Relaxed structures: ZnGeP2

In ZnGeP2, a fraction x of the Ge atoms was replaced by Si. Every composition used one cell of 12 atoms with 3 of these sites, and the atoms and the lattice relaxed.

ZnGeP2 (C2), relaxed in HSE06:
{"group": "C2", "cell": {"a": 5.392, "b": 5.392, "c": 5.524, "beta": 90.01}, "sites": [["Ge", "2b", 0, 0.5, 0.5], ["P", "4c", 0.25, 0.25, 0.2499], ["Zn", "2a", 0, 0.9999, 0]]}

ZnGeP2 (C2), relaxed in PBEsol:
{"group": "C2", "cell": {"a": 5.373, "b": 5.372, "c": 5.45, "beta": 90.01}, "sites": [["Ge", "2b", 0, 0.5, 0.5], ["P", "4c", 0.25, 0.25, 0.2447], ["Zn", "2a", 0, 0.9999, 0]]}

ZnGeP2 (started in C2), relaxed in r2SCAN:
{"group": "C222", "cell": {"a": 5.381, "b": 5.383, "c": 5.484}, "sites": [["Ge", "2c", 0, 0.5, 0.5], ["P", "4k", 0.25, 0.25, 0.753], ["Zn", "2a", 0, 0, 0]]}

Zn3SiGe2P6 (C2), relaxed in PBEsol:
{"group": "C2", "cell": {"a": 12.118, "b": 5.33, "c": 7.618, "beta": 109.49}, "sites": [["Ge", "4c", 0.1656, 0.8333, 0.3307], ["P", "4c", 0.0025, 0.5764, 0.7551], ["P", "4c", 0.1639, 0.0916, 0.0786], ["P", "4c", 0.1649, 0.082, 0.5853], ["Si", "2a", 0, 0.3335, 0], ["Zn", "2b", 0, 0.3341, 0.5], ["Zn", "4c", 0.1668, 0.8329, 0.8352]]}

Zn3Si2GeP6 (C2), relaxed in PBEsol:
{"group": "C2", "cell": {"a": 12.082, "b": 5.289, "c": 7.582, "beta": 109.8}, "sites": [["Ge", "2b", 0, 0.6666, 0.5], ["P", "4c", 0.0028, 0.9238, 0.755], ["P", "4c", 0.1686, 0.4179, 0.0811], ["P", "4c", 0.1692, 0.4083, 0.5882], ["Si", "4c", 0.1678, 0.1668, 0.8359], ["Zn", "2a", 0, 0.6659, 0], ["Zn", "4c", 0.1665, 0.1669, 0.3315]]}

ZnSiP2 (C2), relaxed in HSE06:
{"group": "C2", "cell": {"a": 5.264, "b": 5.264, "c": 5.495, "beta": 90.0}, "sites": [["P", "4c", 0.2499, 0.25, 0.2604], ["Si", "2b", 0, 0.5001, 0.5], ["Zn", "2a", 0, 0.9999, 0]]}

ZnSiP2 (started in C2), relaxed in PBEsol:
{"group": "P-4m2", "cell": {"a": 3.712, "c": 5.42}, "sites": [["P", "2g", 0, 0.5, 0.7442], ["Si", "1d", 0, 0, 0.5], ["Zn", "1b", 0.5, 0.5, 0]]}

ZnSiP2 (started in C2), relaxed in r2SCAN:
{"group": "P-4m2", "cell": {"a": 3.72, "c": 5.454}, "sites": [["P", "2g", 0, 0.5, 0.7423], ["Si", "1d", 0, 0, 0.5], ["Zn", "1b", 0.5, 0.5, 0]]}
